Crystal record: Eu2ZnIn3 (Cm)

Eu2ZnIn3 was modelled from EuCd2 (Imma) by replacing Cd by In, then replacing 25% of the In by Zn in an ordered pattern.

We optimised the atoms and lattice with plane-wave PBEsol, keeping the symmetry. For comparison we relaxed it with the hybrid HSE06 and the machine-learned potential PET-OMat-S.

Computing times, on virtual CPUs of a shared AMD EPYC server
Method | k-points | One run
PBEsol | 9×9×9 | 5 min on 2 CPUs
r2SCAN | 9×9×9 | 3.9 min on 4 CPUs
HSE06 | 7×7×7 | 4 min on 16 CPUs
PET-OMat-S | n/a | under 1 s on 1 CPU
One run is the wall time to compute the 6-atom cell from scratch, at fixed geometry with those k-points, plus any analysis of its bands, orbitals and charges, which differs between methods.

PBEsol: Without U the 4f levels lie too near the Fermi level. HSE06: An open 4f shell can settle in one of several states, which need not be the lowest. HSE06 tends to make a metal's bands too wide and its moments too large, so a GGA is often nearer to measurement. The density of states is a broadened average over interpolated bands, and can be 20% or more from the value at the Fermi level itself. Bulk Eu2ZnIn3 was computed with parallel spins. At its relaxed geometry under PBEsol, the lower of two antiparallel starts ends within 15 meV per magnetic atom, so the true order is left open.

The crystal is monoclinic (Cm). Its primitive cell in POSCAR format:
Eu2ZnIn3
1.0
-2.4224 3.8266 4.1088
2.4224 -3.8132 4.0971
2.4224 3.8132 -4.0971
Zn In Eu
1 3 2
Direct
0.2266 0.6692 0.5574
0.8114 0.3509 0.4605
0.5999 0.6613 0.9386
0.373 0.3243 0.0487
0.7798 0.0333 0.7465
0.2094 0.961 0.2484

At 0 K, PET-OMat-S finds no imaginary vibration in a supercell of 48 atoms. Its PBEsol energy of mixing from EuIn2 and EuZn2 in the Imma structure is −17 meV/atom.

Property | PBEsol | HSE06 | PET-OMat-S
Formation energy (eV/atom) | −0.492 | −0.502 | −0.462
Spin moment per atom (μB) | 2.32 | 2.35 | n/a
Volume per atom (Å³) | 25.31 | 27.67 | 27.15
Bulk modulus (GPa) | n/a | n/a | 40
Density of states within 0.4 eV of E_F (states/eV per atom) | 2.37 | 0.33 | n/a

It has no band gap in PBEsol, and the states at the Fermi level are mainly Eu f. It has none in HSE06 either.